Crystal record: Ge2Bi2Te5 (P1)

Ge2Bi2Te5 was derived from Ge2Bi2Te5 (Cm; itself made from Ge2Sb2Te5 by substitution) by rearranging the Ge and Bi atoms into a pattern of space group P1.

We optimised the atoms and lattice with plane-wave HSE06 in our DFT code. For comparison we relaxed it with r2SCAN (our DFT code) and the machine-learned potential PET-OMat-S.

Computing times, on virtual CPUs of a shared Intel Xeon server
Method | k-points | One run
HSE06 (our DFT code) | 2×2×2 | 7.6 min on 16 CPUs
r2SCAN (our DFT code) | 3×3×2 | 5.6 min on 8 CPUs
v2-sregTM (VASP) | 3×3×2 | not given
LAK (VASP) | 3×3×2 | not given
PBE0 (VASP) | 2×2×1 | not given
PET-OMat-S | n/a | under 1 s on 1 CPU
One run is the wall time to compute the 18-atom cell from scratch, at fixed geometry with those k-points, plus any analysis of its bands, orbitals and charges, which differs between methods. Semilocal runs correct the energies, forces and stresses of HSE06 (our DFT code) for a coarse k-mesh, and a single run's time leaves them out.

Spin-orbit coupling is left out of the properties listed below, though the crystal holds Bi and Te. The HSE06 k-mesh is coarse, which can put its gap about 0.05 eV off.

The crystal is triclinic (P1). Its primitive cell in extended XYZ format, in Å:
18
Lattice="-0.0545 -3.1564 6.9334 6.9844 3.1879 -0.0496 0.0971 9.2563 6.838" pbc="T T T"
Ge 6.834 9.207 6.933
Ge 2.621 9.051 8.168
Ge 2.545 2.964 8.26
Ge 5.6 3.079 2.969
Bi 6.957 2.986 7.049
Bi 5.521 6.156 9.815
Bi 1.501 6.035 10.892
Bi 1.592 2.992 4.065
Te 1.313 0.016 3.965
Te 1.497 3.076 10.894
Te 4.306 3.182 5.36
Te 4.371 9.515 5.556
Te 0.208 9.23 6.846
Te 0.107 3.205 6.89
Te 2.842 6.289 8.139
Te 2.803 0.142 8.219
Te 5.733 9.457 9.458
Te 5.557 3.123 9.65

Band gap (eV): HSE06 gives 0.64, r2SCAN gives 0.39
Formation energy (eV/atom): HSE06 gives −0.113, r2SCAN gives −0.110, PET-OMat-S gives −0.121
Volume per atom (Å³): HSE06 gives 33.09, r2SCAN gives 33.30, PET-OMat-S gives 34.05
Bulk modulus (GPa): PET-OMat-S gives 20

In HSE06 the gap is indirect.

A sample of this composition has been made, with a cell that fits P-3m1 (Tian et al., 2026).

At 0 K, PET-OMat-S finds no imaginary vibration in a supercell of 72 atoms. In HSE06 another ordering, of space group P1, lies 4 meV/atom lower.